Crystal record: CoMnFeO4 (C2/c)

The starting structure is that of Mn2CrO4 (C2/c), with Cr replaced by Fe, and the Mn on one of its sites replaced by Co.

VASP relaxed the atoms and the lattice in PBE+U, with PBE PAW potentials (O, Mn_pv, Fe_pv, Co), a 520 eV cutoff, Gaussian smearing of 0.05 eV, U = 3.9 eV on Mn d, U = 5.3 eV on Fe d, U = 3.32 eV on Co d and 5×5×5 k-points along the computed cell's own vectors. r2SCAN was run once at that geometry, with no U, from the same starting spins. The spins are collinear and spin–orbit coupling is left out, so no moment has an orbital part. An atom's moment is the part within a sphere round it, so the atoms' moments needn't add up to the cell's. In a test, such moments on V to Ni lay typically 0.2 to 0.4 μB from measured ordered moments. In a test, a search of spin orders like the one below ended with antiparallel spins for three in four known antiferromagnets, and with parallel ones for seven in eight ferromagnets.

Computing times, on virtual CPUs of a shared server
Method | k-points | Work | Runs | Total CPU time
PBE+U (VASP) | 5×5×5 | 1 cell of 14 atoms, relaxed | 12 | 3.9 h
r2SCAN (VASP) | 5×5×5 | 1 cell of 14 atoms, fixed geometry | 1 | 37 min
A total includes any relaxation, mostly from another method's geometry, and further runs for band edges, spin states, other properties or references, whose cells and meshes can differ.

The PBE+U formation energy is against the pure elements, each relaxed by the same method but with no U on Mn, Fe or Co. It includes the fitted corrections of Wang et al. (2021) that the Materials Project uses: −0.687 eV for each O, −1.668 eV for each Mn, −2.256 eV for each Fe and −1.638 eV for each Co. In a test on known compounds, such values lay typically 0.05 eV per atom from measured enthalpies, and over 0.18 in one case of ten. It doesn't show whether the crystal is stable against other compounds.

The crystal is monoclinic (C2/c). Its 14-atom cell in extended XYZ format, in Å:
14
Lattice="4.1753 -4.1952 -0.0075 4.1753 4.1952 -0.0075 -4.1168 0 4.4437" pbc="T T T"
O 1.984 2.013 2.199
O 4.308 2.013 0.008
O 2.249 -2.013 2.23
O -0.074 -2.013 4.421
O 0.077 0.111 2.356
O 2.136 -0.111 0.134
O 4.157 -0.111 2.073
O 2.098 0.111 4.295
Mn 0.029 2.098 2.218
Mn 2.088 -2.098 -0.004
Fe 4.175 0 -0.007
Fe 2.117 0 2.214
Co 3.146 3.177 1.103
Co 1.088 -3.177 3.325

Spin moments in μB, in the same order of atoms:
PBE+U: 0.06 0.06 0.06 0.06 0.10 0.10 0.10 0.10 3.86 3.86 4.28 4.28 −2.63 −2.63
r2SCAN: 0.09 0.09 0.09 0.09 0.14 0.14 0.14 0.14 3.74 3.74 4.08 4.08 −2.55 −2.55

Net spin moment of the 14-atom cell: PBE+U gives 12.00 μB, r2SCAN gives 11.78 μB
Formation energy: PBE+U gives −1.730 eV/atom
Volume: PBE+U gives 11.10 Å³ per atom

In PBE+U the state given has antiparallel spins that don't cancel, and a gap at the computed k-points. Its spins started with sizes of 5 μB on Mn, 5 μB on Fe and 4 μB on Co. The crystal was first relaxed from a start with parallel spins, and two other patterns of signs were then tried at that geometry. The lower lay 70 meV per atom of Co, Fe or Mn below the first state, so it was relaxed in its turn and is the one given. The first had parallel spins, with a net moment of 24.00 μB for this cell. An order that wasn't tried may lie lower. The relaxation kept the symmetry of the atoms and their starting spins. Any distortions of under 0.02 Å were then averaged out.